Relaxed structures: CuAsSe

In CuAsSe, one As atom in 8 was replaced by Si or Ge. All runs used one cell of 24 atoms, in which the atoms and the lattice relaxed.

CuAsSe (Pnma), relaxed in optPBE-vdW (VASP):
{"group": "Pnma", "cell": {"a": 11.89, "b": 4.038, "c": 5.678}, "sites": [["As", "4c", 0.0171, 0.25, 0.3614], ["Cu", "4c", 0.1703, 0.25, 0.0828], ["Se", "4c", 0.1662, 0.75, 0.8443]]}

Si substituting for As in CuAsSe (Pnma), 1 in 8, relaxed in r2SCAN (our DFT code):
24
Lattice="-0.0059 3.8755 5.5951 -0.0059 -3.8755 5.5951 11.7288 0 -0.0127" pbc="T T T"
Se 3.867 0.969 1.895
Si 0.155 0.969 1.991
Cu 7.846 0.969 2.305
Cu 3.871 -0.96 3.294
As 11.556 -0.922 3.532
Se 7.841 -0.971 3.68
Se 1.951 -0.989 4.714
Se 1.951 2.927 4.714
As 5.684 -0.977 4.794
As 5.684 2.915 4.794
Cu 9.786 -0.996 5.078
Cu 9.786 2.934 5.078
Cu 1.963 0.969 6.072
Cu 1.88 -2.907 6.162
As 6.035 -2.907 6.399
As 6.036 0.969 6.382
Se 9.766 0.969 6.446
Se 9.792 -2.907 6.517
Se 3.888 0.969 7.503
As 0.164 0.969 7.61
Cu 7.851 0.969 7.88
Cu 3.865 -0.978 8.889
As 11.55 -1.016 9.127
Se 7.835 -0.966 9.275

Si substituting for As in CuAsSe (Pnma), 1 in 8, relaxed in PBEsol (our DFT code):
24
Lattice="-0.0075 3.8578 5.5536 -0.0075 -3.8578 5.5536 11.6421 0 -0.0158" pbc="T T T"
Se 3.824 0.964 1.894
Si 0.17 0.964 1.97
Cu 7.798 0.964 2.299
Cu 3.833 -0.957 3.259
As 11.456 -0.915 3.505
Se 7.796 -0.968 3.639
Se 1.948 -0.985 4.69
Se 1.948 2.914 4.69
As 5.63 -0.975 4.756
As 5.63 2.904 4.756
Cu 9.701 -0.993 5.048
Cu 9.701 2.922 5.048
Cu 1.954 0.964 6.018
Cu 1.885 -2.893 6.097
As 5.999 0.964 6.334
As 6.001 -2.893 6.356
Se 9.675 0.964 6.38
Se 9.706 -2.893 6.457
As 0.169 0.964 7.549
Se 3.841 0.964 7.459
Cu 7.799 0.964 7.828
Cu 3.825 -0.972 8.813
As 11.448 -1.014 9.059
Se 7.788 -0.961 9.192

Si substituting for As in CuAsSe (Pnma), 1 in 8, relaxed in optPBE-vdW (VASP):
24
Lattice="-0.0118 3.9649 5.7097 -0.0118 -3.9649 5.7097 11.8961 0 -0.025" pbc="T T T"
Se 3.93 0.991 1.936
Si 0.165 0.991 2.038
Cu 7.981 0.991 2.37
Cu 3.901 -0.981 3.337
As 11.704 -0.939 3.585
Se 7.942 -0.995 3.741
Se 1.97 -1.016 4.815
Se 1.97 2.999 4.815
As 5.747 -1.001 4.892
As 5.747 2.984 4.892
Cu 9.911 -1.022 5.188
Cu 9.911 3.005 5.188
Cu 2.002 0.991 6.165
Cu 1.897 -2.974 6.283
As 6.131 -2.974 6.522
As 6.127 0.991 6.502
Se 9.934 -2.974 6.639
Se 9.899 0.991 6.555
Se 3.94 0.991 7.66
As 0.17 0.991 7.762
Cu 7.976 0.991 8.053
Cu 3.89 -1.001 9.046
As 11.693 -1.044 9.295
Se 7.931 -0.987 9.451

Ge substituting for As in CuAsSe (Pnma), 1 in 8, relaxed in r2SCAN (our DFT code):
24
Lattice="-0.0044 3.8975 5.6003 -0.0044 -3.8975 5.6003 11.7449 0 -0.0093" pbc="T T T"
Se 3.899 0.974 1.91
Ge 0.206 0.974 1.965
Cu 7.851 0.974 2.316
Cu 3.88 -0.969 3.295
As 11.561 -0.952 3.564
Se 7.84 -0.973 3.679
Se 1.957 -0.977 4.718
Se 1.957 2.926 4.718
As 5.691 -0.981 4.804
As 5.691 2.929 4.804
Cu 9.778 -0.999 5.097
Cu 9.778 2.948 5.097
Cu 1.997 -2.923 6.084
Cu 1.95 0.974 6.099
As 6.052 -2.923 6.403
As 6.041 0.974 6.391
Se 9.757 -2.923 6.496
Se 9.776 0.974 6.464
Se 3.891 0.974 7.515
As 0.156 0.974 7.644
Cu 7.856 0.974 7.897
Cu 3.876 -0.979 8.895
As 11.557 -0.997 9.164
Se 7.836 -0.975 9.279

Ge substituting for As in CuAsSe (Pnma), 1 in 8, relaxed in PBEsol (our DFT code):
24
Lattice="-0.0054 3.8828 5.556 -0.0054 -3.8828 5.556 11.6545 0 -0.0115" pbc="T T T"
Ge 0.222 0.971 1.944
Se 3.859 0.971 1.909
Cu 7.802 0.971 2.311
Cu 3.84 -0.966 3.258
As 11.458 -0.945 3.535
Se 7.791 -0.971 3.636
Se 1.953 -0.971 4.693
Se 1.953 2.912 4.693
As 5.633 -0.979 4.766
As 5.633 2.92 4.766
Cu 9.689 -0.993 5.064
Cu 9.689 2.935 5.064
Cu 2.002 -2.912 6.017
Cu 1.942 0.971 6.043
As 6.004 0.971 6.34
As 6.02 -2.912 6.354
Se 9.671 -2.912 6.432
Se 9.682 0.971 6.395
Se 3.845 0.971 7.469
As 0.161 0.971 7.581
Cu 7.802 0.971 7.842
Cu 3.835 -0.975 8.814
As 11.453 -0.997 9.091
Se 7.786 -0.97 9.192

Ge substituting for As in CuAsSe (Pnma), 1 in 8, relaxed in optPBE-vdW (VASP):
24
Lattice="-0.0076 3.9927 5.7146 -0.0076 -3.9927 5.7146 11.9102 0 -0.016" pbc="T T T"
Ge 0.225 0.998 2.005
Se 3.964 0.998 1.958
Cu 7.987 0.998 2.386
Cu 3.912 -0.993 3.34
As 11.708 -0.973 3.623
Se 7.939 -0.999 3.742
Se 1.975 -1.001 4.822
Se 1.975 2.998 4.822
As 5.753 -1.007 4.907
As 5.753 3.003 4.907
Cu 9.899 -1.027 5.212
Cu 9.899 3.023 5.212
Cu 2.039 -2.995 6.189
Cu 1.991 0.998 6.2
As 6.152 -2.995 6.527
As 6.134 0.998 6.512
Se 9.895 -2.995 6.616
Se 9.911 0.998 6.577
Se 3.948 0.998 7.676
As 0.163 0.998 7.802
Cu 7.983 0.998 8.073
Cu 3.904 -1.003 9.055
As 11.7 -1.024 9.338
Se 7.932 -0.997 9.456
